Computed properties of AgHgS (Cmcm)

AgHgS was modelled from AgCuS (Pnma) by replacing Cu by Hg.

VASP relaxed the cell in PBEsol, with PBE PAW potentials (S, Ag, Hg), a 520 eV cutoff, Gaussian smearing of 0.1 eV. A copy was also relaxed with the machine-learned potential PET-OMAD-S.

Computing times, on virtual CPUs of a shared server
Method | k-points | One run
PBEsol (VASP) | 4×8×5 | 2.4 min on 8 CPUs
PET-OMAD-S | n/a | 1 s on 1 CPU
One run is the wall time to compute the 12-atom cell from scratch, at fixed geometry with those k-points, plus any analysis of its bands, orbitals and charges, which differs between methods.

An atom moved by 1.2 Å as the cell relaxed, so its bonds may not be those that it was built with. The cell's proportions changed by 51% as it relaxed. A machine-learned potential finds that this structure, once disturbed, distorts and gains at least 99 meV per atom. The density of states is a broadened average over interpolated bands, and can be 20% or more from the value at the Fermi level itself. The orbitals' densities at the program's own Fermi level add up to more than the PBEsol density of states. Two such values in three are over 10% too low, and some by half. The formation energy's elemental references include the S8 molecule.

Orthorhombic, Cmcm (No. 63), with a = 5.272 Å, b = 8.131 Å, c = 6.970 Å
S 4c (0, 0.195, 3/4)
Hg 4c (0, 0.296, 1/4)
Ag 4a (0, 0, 0)

At 0 K, local-orbital AM05 in the program SIESTA finds a vibration that is very soft or unstable. In PBEsol it is unstable against its elements.

Property | PBEsol | PET-OMAD-S
Formation energy (eV/atom) | 0.044 | 0.043
Volume per atom (Å³) | 24.90 | 24.30
Density of states within 0.4 eV of E_F (states/eV per atom) | 0.15 | n/a

It has no band gap in PBEsol, and the states at the Fermi level are mainly Hg s and S p.